Relaxed structures: TlHBr

In TlHBr, every Tl atom was replaced by Al, Ga or In. Each began in the structure of TlHBr, and the atoms and the lattice relaxed within its symmetry.

TlHBr (Immm), relaxed in GAM (VASP):
{"group": "Immm", "cell": {"a": 4.829, "b": 4.849, "c": 17.072}, "sites": [["Br", "4i", 0, 0, 0.1602], ["H", "4g", 0, 0.4235, 0], ["Tl", "4i", 0, 0, 0.3495]]}

TlHBr (Immm), relaxed in r2SCAN (our DFT code):
{"group": "Immm", "cell": {"a": 4.657, "b": 4.693, "c": 16.992}, "sites": [["Br", "4i", 0, 0, 0.1686], ["H", "4e", 0.08, 0.5, 0.5], ["Tl", "4i", 0, 0, 0.3504]]}

AlHBr (Immm), relaxed in PBEsol (our DFT code):
{"group": "Immm", "cell": {"a": 3.921, "b": 4.63, "c": 14.119}, "sites": [["Al", "4i", 0, 0, 0.3651], ["Br", "4i", 0, 0, 0.1707], ["H", "4e", 0.098, 0.5, 0.5]]}

AlHBr (Immm), relaxed in GAM (VASP) (doubtful: it relaxed to a cell whose proportions differ from the given one's by over 8%):
{"group": "Immm", "cell": {"a": 4.685, "b": 4.919, "c": 16.24}, "sites": [["Al", "4i", 0, 0, 0.342], ["Br", "4i", 0, 0, 0.1772], ["H", "4e", 0.0789, 0.5, 0.5]]}

AlHBr (Immm), relaxed in r2SCAN (our DFT code) (doubtful: it relaxed to a cell whose proportions differ from the given one's by over 8%):
{"group": "Immm", "cell": {"a": 4.139, "b": 4.838, "c": 16.797}, "sites": [["Al", "4i", 0, 0, 0.3416], ["Br", "4i", 0, 0, 0.1841], ["H", "4e", 0.0898, 0.5, 0.5]]}

GaHBr (Immm), relaxed in PBEsol (our DFT code) (doubtful):
{"group": "Immm", "cell": {"a": 4.306, "b": 4.315, "c": 16.185}, "sites": [["Br", "4i", 0, 0, 0.1722], ["Ga", "4i", 0, 0, 0.3443], ["H", "4e", 0.0886, 0.5, 0.5]]}

GaHBr (Immm), relaxed in GAM (VASP):
{"group": "Immm", "cell": {"a": 4.627, "b": 4.633, "c": 16.596}, "sites": [["Br", "4i", 0, 0, 0.1675], ["Ga", "4i", 0, 0, 0.3431], ["H", "4g", 0, 0.4201, 0]]}

GaHBr (Immm), relaxed in r2SCAN (our DFT code):
{"group": "Immm", "cell": {"a": 4.388, "b": 4.469, "c": 17.092}, "sites": [["Br", "4i", 0, 0, 0.179], ["Ga", "4i", 0, 0, 0.34], ["H", "4e", 0.0848, 0.5, 0.5]]}

InHBr (Immm), relaxed in PBEsol (our DFT code) (doubtful):
{"group": "Immm", "cell": {"a": 4.333, "b": 4.705, "c": 15.347}, "sites": [["Br", "4i", 0, 0, 0.1678], ["H", "4e", 0.0884, 0.5, 0.5], ["In", "4i", 0, 0, 0.3616]]}

InHBr (Immm), relaxed in GAM (VASP):
{"group": "Immm", "cell": {"a": 4.765, "b": 4.88, "c": 17.099}, "sites": [["Br", "4i", 0, 0, 0.1683], ["H", "4e", 0.0777, 0.5, 0.5], ["In", "4i", 0, 0, 0.3506]]}

AlHBr (Immm), held on the lattice of TlHBr, relaxed in PBEsol (our DFT code) (doubtful):
{"group": "Immm", "cell": {"a": 4.591, "b": 4.592, "c": 16.754}, "sites": [["Al", "4i", 0, 0, 0.3364], ["Br", "4i", 0, 0, 0.1789], ["H", "4g", 0, 0.4171, 0]]}

AlHBr (Immm), held on the lattice of TlHBr, relaxed in GAM (VASP):
{"group": "Immm", "cell": {"a": 4.828, "b": 4.849, "c": 17.078}, "sites": [["Al", "4i", 0, 0, 0.3371], ["Br", "4i", 0, 0, 0.1811], ["H", "4g", 0, 0.4238, 0]]}

AlHBr (Immm), held on the lattice of TlHBr, relaxed in r2SCAN (our DFT code):
{"group": "Immm", "cell": {"a": 4.656, "b": 4.693, "c": 16.988}, "sites": [["Al", "4i", 0, 0, 0.337], ["Br", "4i", 0, 0, 0.1838], ["H", "4e", 0.0798, 0.5, 0.5]]}
